Computed properties of LaYCu2Ni2 (P-3m1)

LaYCu2Ni2 was derived from LaScCu4 (P6/mmm) by replacing 50% of the Cu by Ni in an ordered pattern, then replacing Sc by Y.

The geometry is from r2SCAN (VASP, 520 eV cutoff) under symmetry constraints. Single-point runs followed with the hybrid HSE06 (VASP). Values from PBEsol (VASP) and the machine-learned potential PET-OMat-S follow a separate relaxation.

Computing times, on virtual CPUs of a shared Intel Xeon server
Method | k-points | One run
r2SCAN (VASP) | 10×10×6 | not given
r2SCAN (GPAW) | 10×10×6 | 2.4 min on 8 CPUs
PBEsol (VASP) | 10×10×6 | not given
OFR2 (VASP) | 10×10×6 | not given
HSE06 (VASP) | 8×8×6 | not given
PET-OMat-S | n/a | under 1 s on 1 CPU
One run is the wall time to compute the 6-atom cell from scratch, at fixed geometry with those k-points, plus any analysis of its bands, orbitals and charges, which differs between methods. HSE06 (VASP) takes its exact exchange from every second k-point along each axis.

The properties listed below are for a state with no moment on Ni. HSE06 tends to make a metal's bands too wide and its moments too large, so a GGA is often nearer to measurement. The density of states is a broadened average over interpolated bands, and can be 20% or more from the value at the Fermi level itself.

Method | Formation energy (eV/atom) | Volume per atom (Å³) | Bulk modulus (GPa) | Density of states at E_F (states/eV per atom)
r2SCAN | −0.267 | 18.67 | n/a | 0.64
HSE06 | n/a | n/a | n/a | 0.44
PBEsol | −0.258 | 18.07 | n/a | 0.67
PET-OMat-S | −0.296 | 18.85 | 81 | n/a

It has no band gap in r2SCAN. It has none in HSE06 either.

At 0 K, PET-OMat-S finds no imaginary vibration in a supercell of 24 atoms.

The crystal is trigonal (P-3m1). Its primitive cell in POSCAR format:
LaYCu2Ni2
1.0
4.1292 0 0
-2.0646 3.576 0
0 0 7.5863
Y Ni Cu La
1 2 2 1
Direct
0 0 0.5
0.3333 0.6667 0.2656
0.6667 0.3333 0.7344
0.6667 0.3333 0.2717
0.3333 0.6667 0.7283
0 0 0